Relaxed structures: NbRh3

The amount of Pt in NbRh3 was varied, by putting it in place of one Rh atom in cells of 36, 16 and 8 atoms. In each cell the atoms and the lattice relaxed.

NbRh3 (Pm-3m), relaxed in LDA (Quantum ESPRESSO):
{"group": "Pm-3m", "cell": {"a": 3.822}, "sites": [["Nb", "1a", 0, 0, 0], ["Rh", "3c", 0, 0.5, 0.5]]}

NbRh3 (Pm-3m), relaxed in rSCAN (GPAW):
{"group": "Pm-3m", "cell": {"a": 3.872}, "sites": [["Nb", "1a", 0, 0, 0], ["Rh", "3c", 0, 0.5, 0.5]]}

Pt substituting for Rh in NbRh3 (Pm-3m), 3.7% Pt, relaxed in r2SCAN (our DFT code):
36
Lattice="-0.0009 -7.7443 3.872 3.863 0.0009 7.7449 -7.7272 3.8717 0.001" pbc="T T T"
Rh -3.864 -1.932 1.94
Rh 0 -1.935 1.934
Rh -5.796 0.001 1.935
Rh -1.938 -0.004 1.937
Rh -3.865 1.938 1.936
Nb 0.002 -3.848 3.847
Rh -1.938 -5.808 3.868
Nb -3.866 -3.875 3.875
Rh -5.792 -1.936 3.868
Rh -1.931 -1.936 3.873
Nb -3.864 0 3.873
Nb -0.003 -0.024 3.898
Rh -5.797 1.936 3.873
Rh -1.936 1.936 3.878
Pt -0.001 -5.808 5.808
Rh -5.791 -3.877 5.809
Rh -1.938 -3.868 5.809
Rh -3.863 -1.938 5.81
Rh -0.001 -1.936 5.811
Rh -5.79 0.004 5.809
Rh -1.932 -0.001 5.811
Rh 1.932 -0.001 5.808
Rh -3.864 1.932 5.806
Rh 1.936 -5.808 7.749
Nb -3.863 -3.869 7.743
Rh -1.931 -1.934 7.746
Rh 1.931 -1.935 7.745
Nb -3.867 -0.001 7.747
Nb 0.001 0.002 7.744
Rh -1.935 1.935 7.745
Nb -3.863 3.852 7.72
Nb -0.002 -3.851 7.771
Rh 0.001 -5.807 9.684
Rh -1.933 -3.872 9.681
Rh 1.93 -3.87 9.681
Rh -3.867 -1.936 9.679

Pt substituting for Rh in NbRh3 (Pm-3m), 3.7% Pt, relaxed in PBEsol (our DFT code):
36
Lattice="-0.0011 -7.7024 3.8508 3.8421 0.001 7.7026 -7.6855 3.8507 0.0012" pbc="T T T"
Rh -3.844 -1.922 1.929
Rh 0 -1.925 1.924
Rh -5.765 0.001 1.924
Rh -1.927 -0.004 1.926
Rh -3.844 1.927 1.926
Rh -1.927 -5.776 3.847
Nb 0.001 -3.828 3.827
Rh -5.761 -1.925 3.847
Nb -3.845 -3.854 3.854
Rh -1.922 -1.925 3.852
Nb -3.843 0 3.852
Nb -0.003 -0.023 3.876
Rh -5.765 1.925 3.852
Rh -1.926 1.925 3.857
Pt -0.001 -5.777 5.777
Rh -5.761 -3.856 5.777
Rh -1.927 -3.846 5.778
Rh -3.843 -1.927 5.778
Rh -0.001 -1.926 5.779
Rh -5.76 0.004 5.778
Rh -1.922 -0.001 5.779
Rh 1.921 -0.001 5.777
Rh -3.843 1.922 5.775
Rh 1.924 -5.777 7.706
Nb -3.842 -3.849 7.701
Nb -0.002 -3.831 7.727
Rh -1.921 -1.924 7.704
Rh 1.92 -1.925 7.703
Nb -3.846 -0.001 7.704
Nb 0.001 0.002 7.702
Rh -1.924 1.925 7.703
Nb -3.843 3.832 7.679
Rh 0 -5.776 9.631
Rh -1.923 -3.851 9.629
Rh 1.919 -3.849 9.629
Rh -3.846 -1.925 9.626

Pt substituting for Rh in NbRh3 (Pm-3m), 3.7% Pt, relaxed in HSE06 (our DFT code):
36
Lattice="-0.0009 -7.7027 3.8511 3.8416 0.0008 7.7029 -7.6845 3.851 0.0011" pbc="T T T"
Rh -3.843 -1.92 1.931
Rh 0 -1.926 1.923
Rh -5.764 0.001 1.924
Rh -1.928 -0.003 1.926
Rh -3.844 1.929 1.926
Rh -1.927 -5.776 3.848
Nb 0.002 -3.825 3.824
Rh -5.76 -1.925 3.848
Nb -3.846 -3.854 3.854
Rh -1.921 -1.925 3.853
Nb -3.843 0 3.852
Nb -0.003 -0.026 3.879
Rh -5.765 1.925 3.852
Rh -1.926 1.925 3.856
Pt -0.001 -5.777 5.777
Rh -5.76 -3.855 5.777
Rh -1.927 -3.847 5.778
Rh -3.842 -1.929 5.778
Rh -0.001 -1.925 5.78
Rh -5.757 0.003 5.778
Rh -1.922 -0.001 5.78
Rh 1.921 -0.001 5.777
Rh -3.843 1.92 5.773
Rh 1.925 -5.777 7.706
Nb -3.841 -3.848 7.701
Nb -0.002 -3.828 7.731
Rh -1.92 -1.924 7.704
Rh 1.92 -1.925 7.703
Nb -3.845 -0.002 7.705
Nb 0.001 0.002 7.702
Rh -1.924 1.925 7.703
Nb -3.842 3.829 7.676
Rh 0.001 -5.775 9.633
Rh -1.922 -3.851 9.629
Rh 1.919 -3.849 9.628
Rh -3.845 -1.926 9.625

Pt substituting for Rh in NbRh3 (Pm-3m), 8.33% Pt, relaxed in r2SCAN (our DFT code):
{"group": "I4/mmm", "cell": {"a": 7.762, "c": 7.721}, "sites": [["Nb", "8h", 0.247, 0.247, 0.5], ["Pt", "2a", 0, 0, 0], ["Rh", "2b", 0, 0, 0.5], ["Rh", "4c", 0, 0.5, 0], ["Rh", "16n", 0, 0.2504, 0.2508]]}

Pt substituting for Rh in NbRh3 (Pm-3m), 8.33% Pt, relaxed in PBEsol (our DFT code):
{"group": "I4/mmm", "cell": {"a": 7.719, "c": 7.679}, "sites": [["Nb", "8h", 0.2471, 0.2471, 0.5], ["Pt", "2a", 0, 0, 0], ["Rh", "2b", 0, 0, 0.5], ["Rh", "4c", 0, 0.5, 0], ["Rh", "16n", 0, 0.2504, 0.2506]]}

Pt substituting for Rh in NbRh3 (Pm-3m), 8.33% Pt, relaxed in HSE06 (our DFT code):
{"group": "I4/mmm", "cell": {"a": 7.72, "c": 7.678}, "sites": [["Nb", "8h", 0.2468, 0.2468, 0.5], ["Pt", "2a", 0, 0, 0], ["Rh", "2b", 0, 0, 0.5], ["Rh", "4c", 0, 0.5, 0], ["Rh", "16n", 0, 0.2503, 0.2508]]}

Pt substituting for Rh in NbRh3 (Pm-3m), 16.7% Pt, relaxed in r2SCAN (our DFT code):
{"group": "I4/mmm", "cell": {"a": 5.513, "c": 7.701}, "sites": [["Nb", "4c", 0, 0.5, 0], ["Pt", "2b", 0, 0, 0.5], ["Rh", "2a", 0, 0, 0], ["Rh", "8f", 0.25, 0.25, 0.25]]}

Pt substituting for Rh in NbRh3 (Pm-3m), 16.7% Pt, relaxed in PBEsol (our DFT code):
{"group": "I4/mmm", "cell": {"a": 5.483, "c": 7.661}, "sites": [["Nb", "4c", 0, 0.5, 0], ["Pt", "2b", 0, 0, 0.5], ["Rh", "2a", 0, 0, 0], ["Rh", "8f", 0.25, 0.25, 0.25]]}

Pt substituting for Rh in NbRh3 (Pm-3m), 16.7% Pt, relaxed in LDA (Quantum ESPRESSO):
{"group": "I4/mmm", "cell": {"a": 5.448, "c": 7.614}, "sites": [["Nb", "4c", 0, 0.5, 0], ["Pt", "2b", 0, 0, 0.5], ["Rh", "2a", 0, 0, 0], ["Rh", "8f", 0.25, 0.25, 0.25]]}

Pt substituting for Rh in NbRh3 (Pm-3m), 16.7% Pt, relaxed in rSCAN (GPAW):
{"group": "I4/mmm", "cell": {"a": 5.521, "c": 7.713}, "sites": [["Nb", "4c", 0, 0.5, 0], ["Pt", "2b", 0, 0, 0.5], ["Rh", "2a", 0, 0, 0], ["Rh", "8f", 0.25, 0.25, 0.25]]}

Pt substituting for Rh in NbRh3 (Pm-3m), 16.7% Pt, relaxed in HISS (our DFT code):
{"group": "I4/mmm", "cell": {"a": 5.469, "c": 7.633}, "sites": [["Nb", "4c", 0, 0.5, 0], ["Pt", "2b", 0, 0, 0.5], ["Rh", "2a", 0, 0, 0], ["Rh", "8f", 0.25, 0.25, 0.25]]}

Pt substituting for Rh in NbRh3 (Pm-3m), 16.7% Pt, relaxed in HSE06 (our DFT code):
{"group": "I4/mmm", "cell": {"a": 5.485, "c": 7.657}, "sites": [["Nb", "4c", 0, 0.5, 0], ["Pt", "2b", 0, 0, 0.5], ["Rh", "2a", 0, 0, 0], ["Rh", "8f", 0.25, 0.25, 0.25]]}
